Computed properties of Ti2Ir5Rh (I4/mmm)

Ti2Ir5Rh was modelled from TiIr3 (Pm-3m) by replacing 16.7% of the Ir by Rh in an ordered pattern.

How was it computed?
We optimised the atoms and lattice with plane-wave r2SCAN in VASP, keeping the symmetry. For comparison we relaxed it with PBEsol (Quantum ESPRESSO), the machine-learned potential PET-MAD-S 1.6 and optPBE-vdW (VASP).

Computing times, on virtual CPUs of a shared Intel Xeon server
Method | k-points | One run
r2SCAN (VASP) | 9×9×9 | not given
r2SCAN (GPAW) | 9×9×9 | 4.5 min on 8 CPUs
PBEsol (Quantum ESPRESSO) | 9×9×9 | not given
optPBE-vdW (VASP) | 9×9×9 | not given
PET-MAD-S 1.6 | n/a | under 1 s on 1 CPU
One run is the wall time to compute the 8-atom cell from scratch, at fixed geometry with those k-points, plus any analysis of its bands, orbitals and charges, which differs between methods.

optPBE-vdW is a nonlocal van der Waals functional whose exchange was fitted to molecular dimers. The density of states is a broadened average over interpolated bands, and can be 20% or more from the value at the Fermi level itself.

Where are the atoms?
The crystal is tetragonal (I4/mmm). Its primitive cell in fractional coordinates:
a, b, c = 5.448, 5.447, 5.448 Å; α, β, γ = 60.01°, 90.02°, 60.01°
Ti 0 0 0
Ti 0.5 0 0.5
Rh 0 0.5 0
Ir 0.5 0.5 0.5
Ir 0.5 0 0
Ir 0 0 0.5
Ir 0 0.5 0.5
Ir 0.5 0.5 0

What does the calculation predict?
Formation energy (eV/atom): r2SCAN gives −0.774, PBEsol gives −0.712, PET-MAD-S 1.6 gives −0.772, optPBE-vdW gives −0.720
Volume per atom (Å³): r2SCAN gives 14.29, PBEsol gives 14.02, PET-MAD-S 1.6 gives 14.28, optPBE-vdW gives 14.66
Bulk modulus (GPa): PET-MAD-S 1.6 gives 254
Density of states within 0.4 eV of E_F (states/eV per atom): r2SCAN gives 0.73, PBEsol gives 0.75, optPBE-vdW gives 0.81

It has no band gap in r2SCAN, and the states at the Fermi level are mainly Ir d.

What is known of its stability?
At 0 K, PET-MAD-S 1.6 finds no imaginary vibration in a supercell of 64 atoms.